Tetragonal VRhAuZn from first principles

This crystal was modelled from TaRhPtZn (I-4m2) by replacing Pt by Au, then replacing Ta by V.

Structure relaxed by PBEsol in the program VASP. Relaxed separately: the machine-learned potential PET-OMat-S and BEEF-vdW (VASP).

Computing times, on virtual CPUs of a shared AMD EPYC server
Method | k-points | One run
PBEsol (VASP) | 14×14×14 | not given
BEEF-vdW (VASP) | 14×14×14 | not given
PET-OMat-S | n/a | under 1 s on 1 CPU
PBEsol+DMFT (w2dynamics) | 16×16×16 | 11 min on 8 CPUs
One run is the wall time to compute the 4-atom cell from scratch, at fixed geometry with those k-points, plus any analysis of its bands, orbitals and charges, which differs between methods. DMFT's k-points and times are for primitive cells, which can have fewer atoms, and one run covers its bands and all the iterations of its loop.

The Fermi velocity is from interpolated bands, which at times puts it 10 to 20% too low. BEEF-vdW is a GGA with nonlocal correlation for dispersion forces, fitted with surface chemistry in mind. The density of states is a broadened average over interpolated bands, and can be 20% or more from the value at the Fermi level itself. Bulk VRhAuZn was computed with parallel spins. At its relaxed geometry under PBEsol, the lower of two antiparallel starts ends within 15 meV per magnetic atom, so the true order is left open. The k-mesh alone can make changes of about 3% in the density of states, so its trend here is hardly resolved.

{"space_group": "I-4m2 (No. 119)", "abc_angstrom": [3.892, 3.892, 7.452], "angles": [90, 90, 90], "sites": [["Zn", "2b", 0, 0, 0.5], ["Rh", "2d", 0.5, 0, 0.25], ["V", "2a", 0, 0, 0], ["Au", "2c", 0, 0.5, 0.25]]}

At 0 K, PET-OMat-S finds no imaginary vibration in a supercell of 32 atoms.

Formation energy (eV/atom): PBEsol gives −0.209, PET-OMat-S gives −0.208, BEEF-vdW gives −0.159
Spin moment per atom (μB): PBEsol gives 0.28, BEEF-vdW gives 0.34
Volume per atom (Å³): PBEsol gives 14.11, PET-OMat-S gives 14.78, BEEF-vdW gives 15.05
Bulk modulus (GPa): PET-OMat-S gives 155
Density of states at E_F (states/eV per atom): PBEsol gives 0.84, BEEF-vdW gives 0.96
Mean Fermi velocity (10⁵ m/s): PBEsol gives 2.1, BEEF-vdW gives 2.2

It has no band gap in PBEsol, and the states at the Fermi level are mainly V d. Dynamical mean-field theory (PBEsol+DMFT in w2dynamics; U = 4.5 eV and J = 0.67 eV on Rh d; U = 4.9 eV and J = 0.64 eV on V d) describes the paramagnet at 600 K. Such results depend on U and J. The paramagnet is a metal whose quasiparticles are damped, so its mass enhancement is rough. It has a mass enhancement of 2.9 and unscreened d moments of up to 1.7 μB.